Relaxed structures: ZnS

Hydrostatic pressure was applied to ZnS. The atoms and the lattice relaxed at each pressure.

ZnS (F-43m), relaxed in AM05 (ABINIT):
{"group": "F-43m", "cell": {"a": 5.364}, "sites": [["S", "4c", 0.25, 0.25, 0.25], ["Zn", "4a", 0, 0, 0]]}

ZnS (F-43m), at 3 GPa, relaxed in PBEsol (Quantum ESPRESSO):
{"group": "F-43m", "cell": {"a": 5.29}, "sites": [["S", "4c", 0.25, 0.25, 0.25], ["Zn", "4a", 0, 0, 0]]}

ZnS (F-43m), at 3 GPa, relaxed in AM05 (ABINIT):
{"group": "F-43m", "cell": {"a": 5.299}, "sites": [["S", "4c", 0.25, 0.25, 0.25], ["Zn", "4a", 0, 0, 0]]}

ZnS (F-43m), at 3 GPa, relaxed in PBEsol+D3 (SIESTA):
{"group": "F-43m", "cell": {"a": 5.293}, "sites": [["S", "4c", 0.25, 0.25, 0.25], ["Zn", "4a", 0, 0, 0]]}

ZnS (F-43m), at 6 GPa, relaxed in AM05 (ABINIT):
{"group": "F-43m", "cell": {"a": 5.244}, "sites": [["S", "4c", 0.25, 0.25, 0.25], ["Zn", "4a", 0, 0, 0]]}

ZnS (F-43m), at 6 GPa, relaxed in PBEsol+D3 (SIESTA):
{"group": "F-43m", "cell": {"a": 5.241}, "sites": [["S", "4c", 0.25, 0.25, 0.25], ["Zn", "4a", 0, 0, 0]]}

ZnS (F-43m), at 9 GPa, relaxed in PBEsol (Quantum ESPRESSO):
{"group": "F-43m", "cell": {"a": 5.19}, "sites": [["S", "4c", 0.25, 0.25, 0.25], ["Zn", "4a", 0, 0, 0]]}

ZnS (F-43m), at 9 GPa, relaxed in AM05 (ABINIT):
{"group": "F-43m", "cell": {"a": 5.196}, "sites": [["S", "4c", 0.25, 0.25, 0.25], ["Zn", "4a", 0, 0, 0]]}

ZnS (F-43m), at 9 GPa, relaxed in PBEsol+D3 (SIESTA):
{"group": "F-43m", "cell": {"a": 5.194}, "sites": [["S", "4c", 0.25, 0.25, 0.25], ["Zn", "4a", 0, 0, 0]]}

ZnS (F-43m), at 12 GPa, relaxed in PBEsol (Quantum ESPRESSO):
{"group": "F-43m", "cell": {"a": 5.149}, "sites": [["S", "4c", 0.25, 0.25, 0.25], ["Zn", "4a", 0, 0, 0]]}

ZnS (F-43m), at 12 GPa, relaxed in AM05 (ABINIT):
{"group": "F-43m", "cell": {"a": 5.152}, "sites": [["S", "4c", 0.25, 0.25, 0.25], ["Zn", "4a", 0, 0, 0]]}

ZnS (F-43m), at 12 GPa, relaxed in PBEsol+D3 (SIESTA):
{"group": "F-43m", "cell": {"a": 5.154}, "sites": [["S", "4c", 0.25, 0.25, 0.25], ["Zn", "4a", 0, 0, 0]]}
